CsCaMnF6 (Imma)

The starting structure is that of CsMgFeF6 (Imma), with Fe replaced by Mn, and Mg replaced by Ca.

Method
VASP relaxed the atoms and the lattice in PBE+U, with PBE PAW potentials (F, Ca_pv, Mn_pv, Cs_sv), a 520 eV cutoff, Gaussian smearing of 0.05 eV, U = 3.9 eV on Mn d and 4×4×4 k-points along the computed cell's own vectors. r2SCAN was run once at that geometry, with no U, from the same starting spins. The spins are collinear and spin–orbit coupling is left out, so no moment has an orbital part. An atom's moment is the part within a sphere round it, so the atoms' moments needn't add up to the cell's. In a test, such moments on V to Ni lay typically 0.2 to 0.4 μB from measured ordered moments. In a test, a search of spin orders like the one below ended with antiparallel spins for three in four known antiferromagnets, and with parallel ones for seven in eight ferromagnets.

Computing times, on virtual CPUs of a shared server
Method | k-points | Work | Runs | Total CPU time
PBE+U (VASP) | 4×4×4 | 1 cell of 18 atoms, relaxed | 6 | 3.8 h
r2SCAN (VASP) | 4×4×4 | 1 cell of 18 atoms, fixed geometry | 1 | 1.9 h
A total includes any relaxation, mostly from another method's geometry, and further runs for band edges, spin states, other properties or references, whose cells and meshes can differ.

A machine-learned potential finds that the relaxed structure, once disturbed, distorts and gains about 11 meV per atom or more. The PBE+U formation energy is against the pure elements, each relaxed by the same method but with no U on Mn. It includes the fitted corrections of Wang et al. (2021) that the Materials Project uses: −0.462 eV for each F and −1.668 eV for each Mn. In a test on known compounds, such values lay typically 0.05 eV per atom from measured enthalpies, and over 0.18 in one case of ten. It doesn't show whether the crystal is stable against other compounds.

Structure
The crystal is orthorhombic (Imma). Its 18-atom cell in POSCAR format:
CsCaMnF6
1.0
-3.9408 4.0574 5.2525
3.9408 -4.0574 5.2525
3.9408 4.0574 -5.2525
F Ca Mn Cs
12 2 2 2
Direct
0.7938 0.0438 0.75
0.4011 0.6511 0.75
0.8432 0.7036 0.7975
0.4061 0.0456 0.7025
0.8432 0.0456 0.1395
0.4061 0.7036 0.3605
0.2062 0.9562 0.25
0.5989 0.3489 0.25
0.1568 0.2964 0.2025
0.5939 0.9544 0.2975
0.1568 0.9544 0.8605
0.5939 0.2964 0.6395
0.5 0 0
0.5 0.5 0.5
0.5 0 0.5
0 0 0
0.8915 0.6415 0.25
0.1085 0.3585 0.75

Spin moments in μB, in the same order of atoms:
PBE+U: 0.00 0.00 0.00 0.00 0.00 0.00 0.00 0.00 0.00 0.00 0.00 0.00 0.00 0.00 3.80 −3.80 0.00 0.00
r2SCAN: 0.00 0.00 −0.01 0.01 −0.01 0.01 0.00 0.00 −0.01 0.01 −0.01 0.01 0.00 0.00 3.72 −3.72 0.00 0.00

Results
Net spin moment of the 18-atom cell: PBE+U gives 0.00 μB, r2SCAN gives 0.00 μB
Formation energy: PBE+U gives −3.375 eV/atom
Volume: PBE+U gives 18.66 Å³ per atom

In PBE+U the state given has antiparallel spins that cancel, and a gap at the computed k-points. Its spins started with sizes of 5 μB on Mn. The crystal was first relaxed from a start with parallel spins, and one other pattern of signs was then tried at that geometry. That lay 29 meV per atom of Mn below the first state, so it was relaxed in its turn and is the one given. The first had parallel spins, with a net moment of 8.00 μB for this cell. An order that wasn't tried may lie lower. The relaxation kept the symmetry of the atoms and their starting spins. Any distortions of under 0.02 Å were then averaged out.